Relaxed structures: InGaSe2

In InGaSe2, one Ga atom in 8 (site 3 of 4) was replaced by Mg, Zn or Cd. All runs used one cell of 32 atoms, in which the atoms and the lattice relaxed.

Mg substituting for Ga (site 3 of 4) in InGaSe2 (Pm), 1 in 8, relaxed in PBE+D3(BJ):
32
Lattice="0 -7.8524 0 8.3619 0 -0.1254 -3.6344 3.9262 13.1405" pbc="T T T"
Ga 0.062 0 0.015
Se 4.067 -3.926 1.11
Se 4.043 0 1.186
Se 0.581 -3.926 2.382
Se 0.586 0 2.418
Ga 4.804 -5.866 2.495
Ga 4.804 -1.986 2.495
In 7.363 -5.881 3.123
In 7.363 -1.971 3.123
Se 3.129 -5.788 4.266
Se 3.129 -2.065 4.266
Ga 3.923 -3.926 5.657
Mg 3.642 0 5.662
Se -0.309 -5.901 5.81
Se -0.309 -1.951 5.81
In 6.453 -3.926 6.418
In 6.347 0 6.448
Se 2.263 -3.926 7.485
Se 2.083 0 7.653
In 3.156 -1.954 9.025
In 3.156 1.954 9.025
Se -1.36 -3.926 9.179
Se -1.323 0 9.225
Ga -2.692 -1.95 9.933
Ga -2.692 1.95 9.933
Se 1.26 -1.991 10.9
Se 1.26 1.991 10.9
In 2.255 0 12.316
In 2.247 -3.926 12.391
Se -2.223 -1.971 12.371
Se -2.223 1.971 12.371
Ga -3.577 0 13.126

Zn substituting for Ga (site 3 of 4) in InGaSe2 (Pm), 1 in 8, relaxed in PBE+D3(BJ):
32
Lattice="0 -7.8209 0 8.3397 0 -0.1257 -3.6258 3.9105 13.0896" pbc="T T T"
Ga 0.059 -3.91 0.004
Ga 0.058 0 0.009
Se 4.024 -3.91 1.133
Se 4.021 0 1.171
Se 0.604 -3.91 2.398
Se 0.594 0 2.407
Ga 4.78 -5.853 2.497
Ga 4.78 -1.968 2.497
In 7.341 -5.859 3.103
In 7.341 -1.962 3.103
Se 3.15 -5.845 4.315
Se 3.15 -1.976 4.315
Ga 3.891 -3.91 5.646
Zn 3.781 0 5.662
Se -0.334 -5.889 5.795
Se -0.334 -1.932 5.795
In 6.415 -3.91 6.402
In 6.29 0 6.394
Se 2.22 -3.91 7.456
Se 2.167 0 7.502
In 3.136 -1.938 8.972
In 3.136 1.938 8.972
Se -1.339 0 9.148
Se -1.35 -3.91 9.151
Ga -2.697 -1.945 9.888
Ga -2.697 1.945 9.888
Se 1.241 -1.964 10.846
Se 1.241 1.964 10.846
In 2.233 -3.91 12.322
Se -2.215 -1.958 12.32
In 2.239 0 12.296
Se -2.215 1.958 12.32

Cd substituting for Ga (site 3 of 4) in InGaSe2 (Pm), 1 in 8, relaxed in PBE+D3(BJ):
32
Lattice="0 -7.8609 0 8.3614 0 -0.1262 -3.6354 3.9305 13.1506" pbc="T T T"
Ga 0.051 0 0.016
Se 4.057 -3.93 1.1
Se 4.034 0 1.191
Se 0.566 -3.93 2.38
Se 0.57 0 2.421
Ga 4.779 -5.866 2.497
Ga 4.779 -1.995 2.497
In 7.343 -5.889 3.117
In 7.343 -1.972 3.117
Se 3.103 -5.799 4.26
Se 3.103 -2.062 4.26
Ga 3.898 -3.93 5.629
Cd 3.867 0 5.728
Se -0.286 -5.873 5.802
Se -0.286 -1.988 5.802
In 6.423 -3.93 6.414
In 6.488 0 6.483
Se 2.267 -3.93 7.489
Se 2.072 0 7.658
In 3.136 -1.951 9.033
In 3.136 1.951 9.033
Se -1.377 -3.93 9.175
Se -1.321 0 9.261
Ga -2.711 -1.957 9.939
Ga -2.711 1.957 9.939
Se 1.247 -1.998 10.914
Se 1.247 1.998 10.914
In 2.245 0 12.32
In 2.234 -3.93 12.406
Se -2.234 -1.975 12.378
Se -2.234 1.975 12.378
Ga -3.586 0 13.129
